Crystal record: Zr2IrNi (Amm2)

This crystal was modelled from Zr2CoNi (Amm2) by replacing Co by Ir.

Method
Structure relaxed by r2SCAN in the program VASP. Also run on that structure: RPA@r2SCAN (VASP). Relaxed separately: PBEsol (VASP).

Computing times, on virtual CPUs of a shared Intel Xeon server
Method | k-points | One run
r2SCAN (VASP) | 9×12×12 | not given
PBEsol (VASP) | 9×12×12 | not given
RPA@r2SCAN (VASP) | n/a | not given
PBEsol+DMFT (w2dynamics) | 12×8×12 | 6.5 min on 8 CPUs
One run is the wall time to compute the 4-atom cell from scratch, at fixed geometry with those k-points, plus any analysis of its bands, orbitals and charges, which differs between methods. The RPA's time for a cell covers about twenty starts of its program, on the primitive cell and several k-meshes, which count as one run. DMFT's k-points and times are for primitive cells, which can have fewer atoms, and one run covers its bands and all the iterations of its loop.

The properties listed below are for a state with no moment on Ni. The RPA's numerical error is about 5 meV per atom in a crystal with a clear gap and 15 in one without, or at times three times that, so it doesn't resolve smaller differences. Its formation energies count from magnetic elements whose own energies can be 0.1 to 0.2 eV per atom off. The Fermi velocity is from interpolated bands, which at times puts it 10 to 20% too low. The density of states is a broadened average over interpolated bands, and can be 20% or more from the value at the Fermi level itself.

Properties
Formation energy (eV/atom): r2SCAN gives −0.738, PBEsol gives −0.679, RPA@r2SCAN gives −0.666
Volume per atom (Å³): r2SCAN gives 17.61, PBEsol gives 17.21
Density of states at E_F (states/eV per atom): r2SCAN gives 0.75, PBEsol gives 0.77
Mean Fermi velocity (10⁵ m/s): r2SCAN gives 3.5, PBEsol gives 3.3

It has no band gap in r2SCAN. GAM in the program VASP disagrees on the formation energy, giving −0.437 eV/atom. Dynamical mean-field theory (PBEsol+DMFT in w2dynamics; U = 8.5 eV and J = 0.93 eV on Ni d) describes the paramagnet at 600 K. Such results depend on U and J. The paramagnet is a Fermi liquid. It has a mass enhancement of 1.0 and no large unscreened d moment.

Stability
At 0 K, the machine-learned potential PET-OMat-S finds no imaginary vibration in a supercell of 64 atoms.

Structure
data_Zr2IrNi
_symmetry_space_group_name_H-M 'Amm2'
_symmetry_Int_Tables_number 38
_cell_length_a 4.184
_cell_length_b 3.344
_cell_length_c 10.073
_cell_angle_alpha 90
_cell_angle_beta 90
_cell_angle_gamma 90
loop_
_atom_site_label
_atom_site_fract_x
_atom_site_fract_y
_atom_site_fract_z
Ir1 0 0 0.7273
Ni1 0.5 0 0.5519
Zr1 0 0 0.001
Zr2 0.5 0 0.2825